Crystal record: HfTiSe4 (C2/c)

HfTiSe4 was built from HfTiSe4 (C2/m; itself made from HfSe2 by substitution) by rearranging the Ti and Hf atoms into a pattern of space group C2/c.

How was it computed?
We optimised the atoms and lattice with plane-wave r2SCAN+D3(BJ) in our DFT code, keeping the symmetry. We then ran the hybrid HSE06+D3(BJ) (our DFT code) and the hybrid HSEsol (our DFT code) on the result. For comparison we relaxed it with rVV10 (our DFT code).

Computing times, on virtual CPUs of a shared AMD EPYC server
Method | k-points | One run
r2SCAN+D3(BJ) (our DFT code) | 5×5×3 | 3 min on 8 CPUs
r2SCAN+D3(BJ) (GPAW) | 5×5×3 | not given
rVV10 (our DFT code) | 5×5×3 | 88 s on 6 CPUs
r2SCAN (our DFT code) | 5×5×3 | 2.5 min on 4 CPUs
HSE06+D3(BJ) (our DFT code) | 5×5×3 | 2.9 min on 16 CPUs
HSEsol (our DFT code) | 5×5×3 | 2.8 min on 16 CPUs
One run is the wall time to compute the 24-atom cell from scratch, at fixed geometry with those k-points, plus any analysis of its bands, orbitals and charges, which differs between methods.

HSEsol is HSE06's screened hybrid on PBEsol in place of PBE.

Where are the atoms?
data_HfTiSe4
_symmetry_space_group_name_H-M 'C2/c'
_symmetry_Int_Tables_number 15
_cell_length_a 12.655
_cell_length_b 7.299
_cell_length_c 13.77
_cell_angle_alpha 90
_cell_angle_beta 117.34
_cell_angle_gamma 90
loop_
_atom_site_label
_atom_site_fract_x
_atom_site_fract_y
_atom_site_fract_z
Ti1 0.1285 0.1185 0.5028
Hf1 0.3765 0.1235 0.0005
Se1 0.1489 0.3681 0.3754
Se2 0.1074 0.6292 0.1282
Se3 0.3578 0.3848 0.1266
Se4 0.1014 0.1179 0.1237

What does the calculation predict?
Band gap (eV): r2SCAN+D3(BJ) gives 0.18, HSE06+D3(BJ) gives 0.55, rVV10 gives 0.09, HSEsol gives 0.50
Formation energy (eV/atom): r2SCAN+D3(BJ) gives −1.411, rVV10 gives −1.166
Volume per atom (Å³): r2SCAN+D3(BJ) gives 23.54, rVV10 gives 24.23